Relaxed structures: VPt3Zn2

Biaxial strain was applied to VPt3Zn2 in the (001) plane. Positive strain is tensile. The atoms and the rest of the lattice relaxed, so that the only stress is the imposed one.

VPt3Zn2 (P4/mmm), -1.6% biaxial strain in the (001) plane, relaxed in r2SCAN (VASP):
{"group": "P4/mmm", "cell": {"a": 2.741, "c": 11.166}, "sites": [["Pt", "1d", 0.5, 0.5, 0.5], ["Pt", "2h", 0.5, 0.5, 0.164], ["V", "1a", 0, 0, 0], ["Zn", "2g", 0, 0, 0.3355]]}

VPt3Zn2 (P4/mmm), -1.6% biaxial strain in the (001) plane, relaxed in PBEsol (VASP):
{"group": "P4/mmm", "cell": {"a": 2.721, "c": 11.145}, "sites": [["Pt", "1d", 0.5, 0.5, 0.5], ["Pt", "2h", 0.5, 0.5, 0.1633], ["V", "1a", 0, 0, 0], ["Zn", "2g", 0, 0, 0.3351]]}

VPt3Zn2 (P4/mmm), -0.8% biaxial strain in the (001) plane, relaxed in r2SCAN (VASP):
{"group": "P4/mmm", "cell": {"a": 2.763, "c": 11.069}, "sites": [["Pt", "1d", 0.5, 0.5, 0.5], ["Pt", "2h", 0.5, 0.5, 0.1643], ["V", "1a", 0, 0, 0], ["Zn", "2g", 0, 0, 0.3358]]}

VPt3Zn2 (P4/mmm), -0.8% biaxial strain in the (001) plane, relaxed in PBEsol (VASP):
{"group": "P4/mmm", "cell": {"a": 2.743, "c": 11.047}, "sites": [["Pt", "1d", 0.5, 0.5, 0.5], ["Pt", "2h", 0.5, 0.5, 0.1636], ["V", "1a", 0, 0, 0], ["Zn", "2g", 0, 0, 0.3353]]}

VPt3Zn2 (P4/mmm), +0.8% biaxial strain in the (001) plane, relaxed in r2SCAN (VASP):
{"group": "P4/mmm", "cell": {"a": 2.808, "c": 10.864}, "sites": [["Pt", "1d", 0.5, 0.5, 0.5], ["Pt", "2h", 0.5, 0.5, 0.1651], ["V", "1a", 0, 0, 0], ["Zn", "2g", 0, 0, 0.3364]]}

VPt3Zn2 (P4/mmm), +0.8% biaxial strain in the (001) plane, relaxed in PBEsol (VASP):
{"group": "P4/mmm", "cell": {"a": 2.787, "c": 10.842}, "sites": [["Pt", "1d", 0.5, 0.5, 0.5], ["Pt", "2h", 0.5, 0.5, 0.1645], ["V", "1a", 0, 0, 0], ["Zn", "2g", 0, 0, 0.3359]]}

VPt3Zn2 (P4/mmm), +1.6% biaxial strain in the (001) plane, relaxed in r2SCAN (VASP):
{"group": "P4/mmm", "cell": {"a": 2.83, "c": 10.76}, "sites": [["Pt", "1d", 0.5, 0.5, 0.5], ["Pt", "2h", 0.5, 0.5, 0.1656], ["V", "1a", 0, 0, 0], ["Zn", "2g", 0, 0, 0.3367]]}

VPt3Zn2 (P4/mmm), +1.6% biaxial strain in the (001) plane, relaxed in PBEsol (VASP):
{"group": "P4/mmm", "cell": {"a": 2.809, "c": 10.738}, "sites": [["Pt", "1d", 0.5, 0.5, 0.5], ["Pt", "2h", 0.5, 0.5, 0.165], ["V", "1a", 0, 0, 0], ["Zn", "2g", 0, 0, 0.3362]]}

VPt3Zn2 (P4/mmm), +1.6% biaxial strain in the (001) plane, other dimensions held, relaxed in r2SCAN (VASP):
{"group": "P4/mmm", "cell": {"a": 2.83, "c": 10.971}, "sites": [["Pt", "1d", 0.5, 0.5, 0.5], ["Pt", "2h", 0.5, 0.5, 0.1642], ["V", "1a", 0, 0, 0], ["Zn", "2g", 0, 0, 0.3363]]}

VPt3Zn2 (P4/mmm), +1.6% biaxial strain in the (001) plane, other dimensions held, relaxed in PBEsol (VASP):
{"group": "P4/mmm", "cell": {"a": 2.809, "c": 10.947}, "sites": [["Pt", "1d", 0.5, 0.5, 0.5], ["Pt", "2h", 0.5, 0.5, 0.1635], ["V", "1a", 0, 0, 0], ["Zn", "2g", 0, 0, 0.3359]]}
